Relaxed structures: Pt5NiGeSi2

One point defect at a time was put into Pt5NiGeSi2: Si-on-Ge antisite; Pt-on-Ge antisite. The perfect cell has 36 atoms. Its lattice was held, and the atoms relaxed.

Pt5NiGeSi2 (C2), relaxed in r2SCAN:
{"group": "C2", "cell": {"a": 5.532, "b": 5.532, "c": 9.455, "beta": 107.01}, "sites": [["Ge", "2a", 0, 0.5, 0], ["Ni", "2b", 0, 0.75, 0.5], ["Pt", "2b", 0, 0.25, 0.5], ["Pt", "4c", 0.157, 0.75, 0.8141], ["Pt", "4c", 0.1604, 0.25, 0.8209], ["Si", "4c", 0.1723, 0, 0.3445]]}

Pt5NiGeSi2 (C2), relaxed in PBEsol:
{"group": "C2", "cell": {"a": 5.51, "b": 5.51, "c": 9.431, "beta": 106.99}, "sites": [["Ge", "2a", 0, 0.5, 0], ["Ni", "2b", 0, 0.75, 0.5], ["Pt", "2b", 0, 0.25, 0.5], ["Pt", "4c", 0.1575, 0.7499, 0.8148], ["Pt", "4c", 0.1604, 0.25, 0.8206], ["Si", "4c", 0.1723, 0, 0.3448]]}

A neutral Si-on-Ge antisite in Pt5NiGeSi2 (C2), 36-atom cell, relaxed in r2SCAN:
36
Lattice="-5.5324 5.5324 0 -5.5324 -5.5324 0 0 -2.7662 9.0415" pbc="T T T"
Si -5.531 -2.766 0
Ge -8.298 0.002 0.003
Ge -5.535 2.766 0
Pt -6.902 -4.137 1.619
Pt -4.166 -4.133 1.566
Pt -6.898 -1.4 1.565
Pt -4.161 -1.396 1.623
Pt -1.385 -1.382 1.622
Pt -4.148 1.381 1.62
Pt -9.678 -1.379 1.684
Pt -6.919 1.379 1.687
Si -5.538 -5.519 3.106
Si -8.285 -2.772 3.101
Si -2.78 -2.761 3.106
Si -5.527 -0.013 3.104
Ni -6.915 -4.149 4.521
Pt -4.15 -4.149 4.521
Ni -9.682 -1.382 4.527
Pt -6.916 -1.385 4.511
Ni -4.149 -1.384 4.514
Pt -1.384 -1.381 4.531
Ni -6.917 1.383 4.521
Pt -4.146 1.383 4.521
Si -5.538 -2.779 5.936
Si -8.312 -0.005 5.935
Si -2.753 0.006 5.94
Si -5.527 2.779 5.937
Pt -6.902 -4.161 7.423
Pt -9.694 -1.37 7.419
Pt -6.917 -1.384 7.419
Pt -4.146 -1.387 7.358
Pt -6.919 1.387 7.354
Pt -4.148 1.385 7.422
Pt -4.166 -4.166 7.475
Pt -1.366 -1.366 7.476
Ge -2.766 -2.768 9.038

A neutral Si-on-Ge antisite in Pt5NiGeSi2 (C2), 36-atom cell, relaxed in PBEsol:
36
Lattice="-5.5105 5.5105 0 -5.5105 -5.5105 0 0 -2.7552 9.0191" pbc="T T T"
Si -5.509 -2.755 0
Ge -8.266 0.002 0.004
Ge -5.513 2.755 0
Pt -6.875 -4.121 1.609
Pt -4.149 -4.117 1.567
Pt -6.872 -1.394 1.566
Pt -4.145 -1.39 1.613
Pt -1.379 -1.377 1.62
Pt -4.132 1.376 1.618
Pt -9.64 -1.374 1.672
Pt -6.892 1.374 1.676
Si -5.516 -5.497 3.1
Si -8.252 -2.761 3.096
Si -2.769 -2.75 3.101
Si -5.505 -0.013 3.1
Ni -6.888 -4.133 4.51
Pt -4.133 -4.133 4.51
Ni -9.644 -1.377 4.514
Pt -6.889 -1.379 4.501
Ni -4.133 -1.379 4.505
Pt -1.378 -1.376 4.518
Ni -6.889 1.378 4.51
Pt -4.13 1.378 4.51
Si -5.516 -2.768 5.919
Si -8.279 -0.005 5.918
Si -2.742 0.006 5.923
Si -5.505 2.768 5.919
Pt -4.13 -1.381 7.347
Pt -6.892 1.381 7.343
Pt -6.875 -4.144 7.41
Pt -9.655 -1.365 7.406
Pt -6.89 -1.378 7.399
Pt -4.132 1.38 7.401
Pt -4.149 -4.149 7.452
Pt -1.361 -1.361 7.453
Ge -2.755 -2.757 9.015

A neutral Pt-on-Ge antisite in Pt5NiGeSi2 (C2), 36-atom cell, relaxed in r2SCAN:
36
Lattice="-5.5324 5.5324 0 -5.5324 -5.5324 0 0 -2.7662 9.0415" pbc="T T T"
Pt -5.535 -2.766 0
Ge -8.299 -0.003 0.002
Ge -5.529 2.766 0
Pt -1.385 -1.379 1.609
Pt -4.146 1.38 1.615
Pt -4.137 -4.162 1.71
Pt -9.686 -1.389 1.677
Pt -6.93 -1.37 1.717
Pt -6.91 1.387 1.67
Pt -6.917 -4.149 1.777
Pt -4.148 -1.381 1.777
Si -5.526 -5.546 3.12
Si -8.313 -2.761 3.128
Si -2.751 -2.774 3.117
Si -5.54 0.014 3.125
Ni -6.925 -4.149 4.521
Pt -4.141 -4.149 4.521
Ni -9.679 -1.388 4.498
Pt -6.916 -1.378 4.549
Ni -4.147 -1.379 4.544
Pt -1.384 -1.388 4.493
Ni -6.913 1.383 4.521
Pt -4.156 1.383 4.521
Si -5.526 -2.752 5.922
Si -8.283 0.008 5.925
Si -2.78 -0.005 5.914
Si -5.54 2.752 5.916
Pt -6.917 -4.15 7.264
Pt -4.137 -4.137 7.332
Pt -9.681 -1.385 7.264
Pt -1.397 -1.396 7.324
Pt -6.917 -1.387 7.433
Pt -4.153 -1.377 7.365
Pt -6.91 1.379 7.371
Pt -4.146 1.386 7.427
Ge -2.766 -2.763 9.04

A neutral Pt-on-Ge antisite in Pt5NiGeSi2 (C2), 36-atom cell, relaxed in PBEsol:
36
Lattice="-5.5105 5.5105 0 -5.5105 -5.5105 0 0 -2.7552 9.0191" pbc="T T T"
Pt -5.518 -2.755 0
Ge -8.264 -0.007 0
Ge -2.754 0.007 0
Ge -5.504 2.755 0
Pt -1.379 -1.373 1.609
Pt -4.129 1.376 1.617
Pt -4.124 -4.142 1.701
Pt -9.646 -1.382 1.669
Pt -6.9 -1.368 1.712
Pt -6.884 1.381 1.658
Pt -6.889 -4.131 1.766
Pt -4.132 -1.376 1.757
Si -5.503 -5.524 3.117
Si -2.74 -2.763 3.109
Si -8.28 -2.749 3.125
Si -5.518 0.014 3.118
Ni -6.897 -4.133 4.51
Pt -4.123 -4.133 4.51
Ni -9.641 -1.381 4.493
Pt -6.889 -1.371 4.536
Ni -4.131 -1.374 4.526
Pt -1.379 -1.384 4.483
Ni -6.886 1.378 4.51
Pt -4.14 1.378 4.51
Si -5.503 -2.742 5.902
Si -8.251 0.008 5.91
Si -2.77 -0.006 5.894
Si -5.518 2.741 5.901
Pt -6.889 -4.134 7.253
Pt -4.124 -4.123 7.319
Pt -9.642 -1.38 7.262
Pt -1.39 -1.388 7.307
Pt -6.889 -1.382 7.41
Pt -4.136 -1.374 7.35
Pt -6.884 1.375 7.361
Pt -4.129 1.38 7.402
